Computed properties of TiRuPd2Si5 (P3m1)

This crystal was built from TiRuNi2Si5 (P3m1; itself made from NiSi2 by substitution) by replacing Ni by Pd.

VASP relaxed the cell in r2SCAN, with PBE PAW potentials (Si, Ti_sv, Ru_pv, Pd), a 450 eV cutoff, Gaussian smearing of 0.1 eV. A copy was also relaxed with PBEsol (GPAW) and the machine-learned potential PET-OMat-S.

Computing times, on virtual CPUs of a shared AMD EPYC server
Method | k-points | One run
r2SCAN (VASP) | 9×9×3 | not given
PBEsol (GPAW) | 9×9×3 | 2.7 min on 4 CPUs
r2SCAN-L (VASP) | 9×9×3 | not given
MS2 (VASP) | 9×9×3 | not given
PET-OMat-S | n/a | under 1 s on 1 CPU
One run is the wall time to compute the 9-atom cell from scratch, at fixed geometry with those k-points, plus any analysis of its bands, orbitals and charges, which differs between methods.

Optical values are for the mean permittivity over polarisations, from direct transitions, broadened by 0.1 eV or more, and lack excitons, local fields and phonons. They have a k-mesh of their own (12×12×4), which can leave them a few per cent off. Free electrons have Gaussian fillings of 0.2 eV here, and an assumed damping of 0.1 eV. In tests on known metals, the reflectance of orange or red light was typically 5 points off, but up to 30 in coloured ones such as copper and gold. In tests on known crystals, the index and extinction at 193 nm were typically 0.1 off, and at times 0.6. The density of states is a broadened average over interpolated bands, and can be 20% or more from the value at the Fermi level itself.

The crystal is trigonal (P3m1). Its primitive cell in fractional coordinates:
a, b, c = 3.993, 3.993, 10.31 Å; α, β, γ = 90°, 90°, 120°
Si 0.6667 0.3333 0.8985
Si 0 0 0.7502
Si 0.3333 0.6667 0.5828
Si 0.6667 0.3333 0.4268
Si 0.3333 0.6667 0.0875
Ti 0 0 0.2517
Pd 0 0 0.9978
Pd 0.3333 0.6667 0.3408
Ru 0.6667 0.3333 0.6639

Formation energy (eV/atom): r2SCAN gives −0.339, PBEsol gives −0.397, PET-OMat-S gives −0.361
Volume per atom (Å³): r2SCAN gives 15.82, PBEsol gives 15.71, PET-OMat-S gives 16.08
Reflectance at 589 nm (%): r2SCAN gives 49.1, PBEsol gives 51.9
Refractive index at 589 nm: r2SCAN gives 3.28, PBEsol gives 3.12
Extinction coefficient at 193 nm: r2SCAN gives 2.44, PBEsol gives 2.45
Bulk modulus (GPa): PET-OMat-S gives 147
Density of states at E_F (states/eV per atom): r2SCAN gives 0.37, PBEsol gives 0.40

It has no band gap in r2SCAN.

At 0 K, PET-OMat-S finds no imaginary vibration in a supercell of 36 atoms.